Relaxed structures: WMoS2Te2

Sheets with different numbers of (001) layers were taken from layered WMoS2Te2, stacked as in the bulk. Indices refer to the conventional cell of the ordered crystal (Pm). Each sheet stands free in vacuum, and its atoms and in-plane lattice relaxed.

WMoS2Te2 (Pm), relaxed in PBE+D3(BJ) (GPAW):
{"group": "Pm", "cell": {"a": 6.245, "b": 3.188, "c": 12.973, "beta": 100.1}, "sites": [["Mo", "1a", 0.6738, 0, 0.4921], ["Mo", "1b", 0.82, 0.5, 0.9924], ["S", "1a", 0.4751, 0, 0.6356], ["S", "1a", 0.8776, 0, 0.8645], ["S", "1b", 0.1259, 0.5, 0.1353], ["S", "1b", 0.5217, 0.5, 0.3647], ["Te", "1a", 0.0163, 0, 0.3752], ["Te", "1a", 0.608, 0, 0.1245], ["Te", "1b", 0.393, 0.5, 0.8755], ["Te", "1b", 0.9829, 0.5, 0.6253], ["W", "1a", 0.1795, 0, 0.0071], ["W", "1b", 0.3263, 0.5, 0.5078]]}

A sheet of WMoS2Te2 (Pm), 1 layer, relaxed in PBE+D3(BJ) (GPAW):
6
Lattice="3.1855 0 0 0 6.2204 0 0 0 16.4559" pbc="T T F"
S 1.593 0.468 6.492
Te 0 3.501 6.608
W 0 1.098 8.133
Mo 1.593 5.118 8.328
Te 1.593 2.723 9.846
S 0 5.772 9.965

A sheet of WMoS2Te2 (Pm), 2 layers, relaxed in PBE+D3(BJ) (GPAW):
12
Lattice="3.1859 0 0 0 6.2305 0 0 0 22.8638" pbc="T T F"
S 1.593 0.475 6.475
Te 0 3.511 6.593
W 0 1.104 8.117
Mo 1.593 5.13 8.308
Te 1.593 2.735 9.809
S 0 5.78 9.942
S 0 3.787 12.921
Te 1.593 0.745 13.047
W 1.593 3.151 14.557
Mo 0 5.355 14.755
Te 0 1.523 16.266
S 1.593 4.698 16.389
